Crystal record: Hf2CoCuGe2 (R3m)

The starting structure is that of TiNiSn (F-43m), with Sn replaced by Ge and Ni replaced by equal parts of Co and Cu and Ti replaced by Hf in one ordered arrangement.

Method
The DFT code relaxed the cell in PBEsol, with the DFT code's soft PAW datasets, plane waves to 420 eV, Gaussian smearing of 0.02 eV. That geometry also served for the hybrid HSE06. A copy was also relaxed with the machine-learned potential PET-OMat-S.

Computing times, on virtual CPUs of a shared Intel Xeon (Granite Rapids) server
Method | k-points | One run
PBEsol | 8×8×8 | 2 min on 1 CPU
r2SCAN | 8×8×8 | 2.6 min on 1 CPU
HSE06 | 4×4×4 | 2.2 min on 2 CPUs
PET-OMat-S | n/a | under 1 s on 1 CPU
One run is the wall time to compute the 6-atom cell from scratch, at fixed geometry with those k-points, plus any analysis of its bands, orbitals and charges, which differs between methods.

The HSE06 k-mesh misses a band edge, which was reached by a step of 0.13 eV along the PBEsol bands. The properties listed below are for a state with no moment on Co. In PBEsol, the conduction edge lies off the points of symmetry and was only roughly located, which at times puts the electron mass 10% or more off.

Properties
Property | PBEsol | HSE06 | PET-OMat-S
Band gap (eV) | 0.80 | 1.01 | n/a
Formation energy (eV/atom) | −0.582 | n/a | −0.518
Volume per atom (Å³) | 16.45 | n/a | 17.04
Bulk modulus (GPa) | 149 | n/a | 132
Harmonic-mean electron mass (m_e) | 0.477 | n/a | n/a
Shear modulus (GPa) | 82 | n/a | 73

In PBEsol the gap is indirect; the valence edge is mainly Hf d and Co d; the conduction edge is mainly Co d and Hf d.

Stability
At 0 K, PBEsol finds no imaginary vibration at the zone centre.

Structure
{"space_group": "R3m (No. 160, hexagonal axes)", "abc_angstrom": [4.118, 4.118, 20.166], "angles": [90, 90, 120], "sites": [["Co", "3a", 0, 0, 0.6238], ["Cu", "3a", 0, 0, 0.125], ["Ge", "3a", 0, 0, 0.7474], ["Ge", "3a", 0, 0, 0.2533], ["Hf", "3a", 0, 0, 0.9965], ["Hf", "3a", 0, 0, 0.5041]]}